Crystal record: Al8P2As3Sb3 (P3m1)

Al8P2As3Sb3 was built from Ga8P2As3Sb3 (P3m1; itself made from GaAs by substitution) by replacing Ga by Al.

VASP relaxed the cell in PBE, with PBE PAW potentials (Al, P, As, Sb), a 450 eV cutoff, Gaussian smearing of 0.02 eV. That geometry also served for the hybrid B3LYP (VASP). A copy was also relaxed with the machine-learned potential MACE-MPA-0.

Computing times, on virtual CPUs of a shared server
Method | k-points | One run
PBE (VASP) | 8×8×1 | not given
r2SCAN (GPAW) | 8×8×1 | 19 min on 4 CPUs
B3LYP (VASP) | 4×4×1 | not given
MACE-MPA-0 | n/a | under 1 s on 1 CPU
One run is the wall time to compute the 16-atom cell from scratch, at fixed geometry with those k-points, plus any analysis of its bands, orbitals and charges, which differs between methods.

The formation energy's elemental references include orthorhombic P.

Trigonal, P3m1 (No. 156), with a = 4.132 Å, c = 27.266 Å
P 1b (1/3, 2/3, 0.0893), 1c (2/3, 1/3, 0.9756)
Al 1b (1/3, 2/3, 0.2354), 1c (2/3, 1/3, 0.1148), 1b (1/3, 2/3, 0.5093), 1c (2/3, 1/3, 0.3725), 1b (1/3, 2/3, 0.7503), 1c (2/3, 1/3, 0.6298), 1b (1/3, 2/3, 0.0012), 1c (2/3, 1/3, 0.8878)
As 1c (2/3, 1/3, 0.2064), 1b (1/3, 2/3, 0.6006), 1c (2/3, 1/3, 0.7213)
Sb 1b (1/3, 2/3, 0.3340), 1c (2/3, 1/3, 0.4707), 1b (1/3, 2/3, 0.8489)

At 0 K, MACE-MPA-0 finds no imaginary vibration in a supercell of 64 atoms.

Band gap (eV): PBE gives 0.13, B3LYP gives 1.29
Formation energy (eV/atom): PBE gives −0.340, MACE-MPA-0 gives −0.349
Volume per atom (Å³): PBE gives 25.20, MACE-MPA-0 gives 24.85
Bulk modulus (GPa): MACE-MPA-0 gives 71

The PBE gap is so narrow that the bands may be crossed or inverted.